Computed properties of V2ZrTiN4 (Cmmm)

V2ZrTiN4 was derived from Hf2ZrTiN4 (Cmmm; itself made from TiN by substitution) by replacing Hf by V.

VASP relaxed the cell in r2SCAN, with PBE PAW potentials (N, Ti_sv, V_sv, Zr_sv), a 520 eV cutoff, Gaussian smearing of 0.1 eV. A copy was also relaxed with PBEsol (VASP) and the machine-learned potential PET-MAD-S 1.6.

Computing times, on virtual CPUs of a shared Intel Xeon server
Method | k-points | One run
r2SCAN (VASP) | 7×7×11 | not given
r2SCAN (GPAW) | 7×7×11 | 6.3 min on 8 CPUs
PBEsol (VASP) | 7×7×11 | not given
r2SCAN-L (VASP) | 7×7×11 | not given
LAK (VASP) | 7×7×11 | not given
PET-MAD-S 1.6 | n/a | under 1 s on 1 CPU
One run is the wall time to compute the 8-atom cell from scratch, at fixed geometry with those k-points, plus any analysis of its bands, orbitals and charges, which differs between methods.

The properties listed below are for a state without spin. A further run found that under PBEsol a magnetic state lies lower, so the missing moment comes from the set-up and isn't that functional's prediction. Bulk V2ZrTiN4 was computed without spin, since parallel spins gain little or nothing in it. At its relaxed geometry under PBEsol, an antiparallel start keeps its moments and ends about 40 meV per magnetic atom lower, so the moment, gap and stability given are not the ground state's. The density of states is a broadened average over interpolated bands, and can be 20% or more from the value at the Fermi level itself.

data_V2ZrTiN4
_symmetry_space_group_name_H-M 'Cmmm'
_symmetry_Int_Tables_number 65
_cell_length_a 6.045
_cell_length_b 8.579
_cell_length_c 3.023
_cell_angle_alpha 90
_cell_angle_beta 90
_cell_angle_gamma 90
loop_
_atom_site_label
_atom_site_fract_x
_atom_site_fract_y
_atom_site_fract_z
N1 0.2366 0 0
N2 0 0.2432 0.5
Ti1 0 0 0.5
Zr1 0 0.5 0.5
V1 0.25 0.25 0

Property | Method and value
Formation energy (eV/atom) | r2SCAN gives −1.508, PBEsol gives −1.495, PET-MAD-S 1.6 gives −1.514
Volume per atom (Å³) | r2SCAN gives 9.80, PBEsol gives 9.57, PET-MAD-S 1.6 gives 9.79
Bulk modulus (GPa) | PBEsol gives 302, PET-MAD-S 1.6 gives 279
Density of states at E_F (states/eV per atom) | r2SCAN gives 0.67, PBEsol gives 0.67
Shear modulus (GPa) | PBEsol gives 172, PET-MAD-S 1.6 gives 134
Debye temperature from elasticity (K) | PBEsol gives 806, PET-MAD-S 1.6 gives 718

It has no band gap in r2SCAN, and the states at the Fermi level are mainly V d.

At 0 K, PBEsol finds it unstable, with imaginary vibration at the zone centre (down to 90i cm⁻¹).